Relaxed structures: Co3Ni4

A uniaxial stress strained Co3Ni4 along [001]. Positive strain is tensile. The atoms and the rest of the lattice relaxed, so that the only stress is the imposed one.

Co3Ni4 (I4/mmm), spin-polarized, relaxed in PBEsol (VASP):
{"group": "I4/mmm", "cell": {"a": 2.438, "c": 24.379}, "sites": [["Co", "2a", 0, 0, 0], ["Co", "4e", 0, 0, 0.2854], ["Ni", "4e", 0, 0, 0.1436], ["Ni", "4e", 0, 0, 0.4291]]}

Co3Ni4 (I4/mmm), +0.8% uniaxial strain along [001], spin-polarized, relaxed in PBEsol (VASP):
{"group": "I4/mmm", "cell": {"a": 2.431, "c": 24.574}, "sites": [["Co", "2a", 0, 0, 0], ["Co", "4e", 0, 0, 0.2855], ["Ni", "4e", 0, 0, 0.1435], ["Ni", "4e", 0, 0, 0.4291]]}

Co3Ni4 (I4/mmm), +1.6% uniaxial strain along [001], spin-polarized, relaxed in PBEsol (VASP):
{"group": "I4/mmm", "cell": {"a": 2.425, "c": 24.769}, "sites": [["Co", "2a", 0, 0, 0], ["Co", "4e", 0, 0, 0.2856], ["Ni", "4e", 0, 0, 0.1435], ["Ni", "4e", 0, 0, 0.4292]]}

Co3Ni4 (I4/mmm), +2.4% uniaxial strain along [001], spin-polarized, relaxed in PBEsol (VASP):
{"group": "I4/mmm", "cell": {"a": 2.419, "c": 24.964}, "sites": [["Co", "2a", 0, 0, 0], ["Co", "4e", 0, 0, 0.2856], ["Ni", "4e", 0, 0, 0.1435], ["Ni", "4e", 0, 0, 0.4291]]}

Co3Ni4 (I4/mmm), +2.4% uniaxial strain along [001], other dimensions held, spin-polarized, relaxed in PBEsol (VASP):
{"group": "I4/mmm", "cell": {"a": 2.438, "c": 24.964}, "sites": [["Co", "2a", 0, 0, 0], ["Co", "4e", 0, 0, 0.2855], ["Ni", "4e", 0, 0, 0.1436], ["Ni", "4e", 0, 0, 0.4292]]}
